Ti2Fe2Co2AlGa (P-4m2)

Ti2Fe2Co2AlGa was built from TiFeIrGa (F-43m) by making a 1 + 1 superlattice of Ga and Al (001) planes, then replacing Ir by Co.

Method
r2SCAN: meta-GGA DFT (VASP), gave the structure
HSE06: hybrid DFT (VASP), relaxed for itself
PBEsol: plane-wave DFT (VASP), relaxed for itself

Computing times, on virtual CPUs of a shared Intel Xeon server
Method | k-points | One run
r2SCAN (VASP) | 8×8×6 | 3.3 min on 2 CPUs
PBEsol (VASP) | 8×8×6 | 1.9 min on 1 CPU
TPSS (VASP) | 8×8×6 | 10 min on 1 CPU
mTASK (VASP) | 8×8×6 | 45 min on 1 CPU
HSEsol (VASP) | 5×5×3 | 6.9 min on 16 CPUs
HSE06 (VASP) | 4×4×3 | 6 min on 16 CPUs
RPA@r2SCAN (VASP) | n/a | 2 h on 16 CPUs
One run is the wall time to compute the 8-atom cell from scratch, at fixed geometry with those k-points, plus any analysis of its bands, orbitals and charges, which differs between methods. Semilocal runs correct the energies, forces and stresses of HSE06 (VASP) for a coarse k-mesh, and a single run's time leaves them out. The RPA's time for a cell covers about twenty starts of its program, on the primitive cell and several k-meshes, which count as one run.

The properties listed below are for a state with no moment on Co or Fe. The HSE06 k-mesh is coarse, which can put its gap about 0.05 eV off. The density of states is a broadened average over interpolated bands, and can be 20% or more from the value at the Fermi level itself.

Structure
The crystal is tetragonal, P-4m2 (No. 115), with a = 4.072 Å, c = 5.761 Å. Its sites are Ti 1a (0, 0, 0), 1c (1/2, 1/2, 1/2); Fe 2g (1/2, 0, 0.249); Al 1b (1/2, 1/2, 0); Ga 1d (0, 0, 1/2); Co 2g (0, 1/2, 0.248).

Properties
Property | Method and value
Band gap (eV) | r2SCAN gives 0.24, HSE06 gives 1.23, PBEsol gives 0.00
Formation energy (eV/atom) | r2SCAN gives −0.438, HSE06 gives −0.290, PBEsol gives −0.584
Volume per atom (Å³) | r2SCAN gives 11.94, HSE06 gives 11.81, PBEsol gives 11.78
Bulk modulus (GPa) | r2SCAN gives 210, PBEsol gives 211
Density of states at E_F (states/eV per atom) | PBEsol gives 0.15
Shear modulus (GPa) | r2SCAN gives 143, PBEsol gives 130

The r2SCAN gap is so narrow that the bands may be crossed or inverted.

Stability
At 0 K, PBEsol finds no imaginary vibration at the zone centre. The RPA's numerical error is about 5 meV per atom in a crystal with a clear gap and 15 in one without, or at times three times that, so it doesn't resolve smaller differences. Its formation energies count from magnetic elements whose own energies can be 0.1 to 0.2 eV per atom off. In RPA@r2SCAN (VASP), at the r2SCAN geometry, this crystal's formation energy from the elements is −0.483 eV/atom.